Relaxed structures: MgV2O4

Biaxial strain was applied to MgV2O4 in the (001) plane. Positive strain is tensile. The atoms and the rest of the lattice relaxed, so that the only stress is the imposed one.

MgV2O4 (Fd-3m), spin-polarized, not the ground state, relaxed in r2SCAN+D3(BJ)-ATM:
{"group": "Fd-3m", "origin": 2, "cell": {"a": 8.371}, "sites": [["Mg", "8b", 0.125, 0.125, 0.625], ["O", "32e", 0.0095, 0.0095, 0.2405], ["V", "16c", 0, 0, 0]]}

MgV2O4 (Fd-3m), +1% biaxial strain in the (001) plane, spin-polarized, not the ground state, relaxed in r2SCAN:
{"group": "I4_1/amd", "origin": 2, "cell": {"a": 5.993, "c": 8.218}, "sites": [["Mg", "4a", 0, 0.25, 0.875], ["O", "16h", 0, 0.0231, 0.2559], ["V", "8d", 0, 0, 0.5]]}

MgV2O4 (Fd-3m), +1% biaxial strain in the (001) plane, spin-polarized, not the ground state, relaxed in PBEsol:
{"group": "I4_1/amd", "origin": 2, "cell": {"a": 5.96, "c": 8.215}, "sites": [["Mg", "4a", 0, 0.25, 0.875], ["O", "16h", 0, 0.023, 0.2564], ["V", "8d", 0, 0, 0.5]]}

MgV2O4 (Fd-3m), +1% biaxial strain in the (001) plane, spin-polarized, not the ground state, relaxed in r2SCAN+D3(BJ)-ATM:
{"group": "I4_1/amd", "origin": 2, "cell": {"a": 5.978, "c": 8.198}, "sites": [["Mg", "4a", 0, 0.25, 0.875], ["O", "16h", 0, 0.0229, 0.2557], ["V", "8d", 0, 0, 0.5]]}

MgV2O4 (Fd-3m), +2% biaxial strain in the (001) plane, spin-polarized, not the ground state, relaxed in r2SCAN:
{"group": "I4_1/amd", "origin": 2, "cell": {"a": 6.052, "c": 8.061}, "sites": [["Mg", "4a", 0, 0.25, 0.875], ["O", "16h", 0, 0.0266, 0.2522], ["V", "8d", 0, 0, 0.5]]}

MgV2O4 (Fd-3m), +2% biaxial strain in the (001) plane, spin-polarized, not the ground state, relaxed in PBEsol:
{"group": "I4_1/amd", "origin": 2, "cell": {"a": 6.019, "c": 8.067}, "sites": [["Mg", "4a", 0, 0.25, 0.875], ["O", "16h", 0, 0.0268, 0.2526], ["V", "8d", 0, 0, 0.5]]}

MgV2O4 (Fd-3m), +2% biaxial strain in the (001) plane, spin-polarized, not the ground state, relaxed in r2SCAN+D3(BJ)-ATM:
{"group": "I4_1/amd", "origin": 2, "cell": {"a": 6.038, "c": 8.038}, "sites": [["Mg", "4a", 0, 0.25, 0.875], ["O", "16h", 0, 0.0265, 0.2519], ["V", "8d", 0, 0, 0.5]]}

MgV2O4 (Fd-3m), +3% biaxial strain in the (001) plane, spin-polarized, not the ground state, relaxed in r2SCAN:
{"group": "I4_1/amd", "origin": 2, "cell": {"a": 6.111, "c": 7.924}, "sites": [["Mg", "4a", 0, 0.25, 0.875], ["O", "16h", 0, 0.0299, 0.2487], ["V", "8d", 0, 0, 0.5]]}

MgV2O4 (Fd-3m), +3% biaxial strain in the (001) plane, spin-polarized, not the ground state, relaxed in PBEsol:
{"group": "I4_1/amd", "origin": 2, "cell": {"a": 6.078, "c": 7.905}, "sites": [["Mg", "4a", 0, 0.25, 0.875], ["O", "16h", 0, 0.0307, 0.2483], ["V", "8d", 0, 0, 0.5]]}

MgV2O4 (Fd-3m), +3% biaxial strain in the (001) plane, spin-polarized, not the ground state, relaxed in r2SCAN+D3(BJ)-ATM:
{"group": "I4_1/amd", "origin": 2, "cell": {"a": 6.097, "c": 7.895}, "sites": [["Mg", "4a", 0, 0.25, 0.875], ["O", "16h", 0, 0.0299, 0.2482], ["V", "8d", 0, 0, 0.5]]}

MgV2O4 (Fd-3m), +3% biaxial strain in the (001) plane, other dimensions held, spin-polarized, not the ground state, relaxed in r2SCAN:
{"group": "I4_1/amd", "origin": 2, "cell": {"a": 6.111, "c": 8.391}, "sites": [["Mg", "4a", 0, 0.25, 0.875], ["O", "16h", 0, 0.0247, 0.2576], ["V", "8d", 0, 0, 0.5]]}

MgV2O4 (Fd-3m), +3% biaxial strain in the (001) plane, other dimensions held, spin-polarized, not the ground state, relaxed in PBEsol:
{"group": "I4_1/amd", "origin": 2, "cell": {"a": 6.078, "c": 8.345}, "sites": [["Mg", "4a", 0, 0.25, 0.875], ["O", "16h", 0, 0.0252, 0.2573], ["V", "8d", 0, 0, 0.5]]}

MgV2O4 (Fd-3m), +3% biaxial strain in the (001) plane, other dimensions held, spin-polarized, not the ground state, relaxed in r2SCAN+D3(BJ)-ATM:
{"group": "I4_1/amd", "origin": 2, "cell": {"a": 6.097, "c": 8.371}, "sites": [["Mg", "4a", 0, 0.25, 0.875], ["O", "16h", 0, 0.0245, 0.2574], ["V", "8d", 0, 0, 0.5]]}
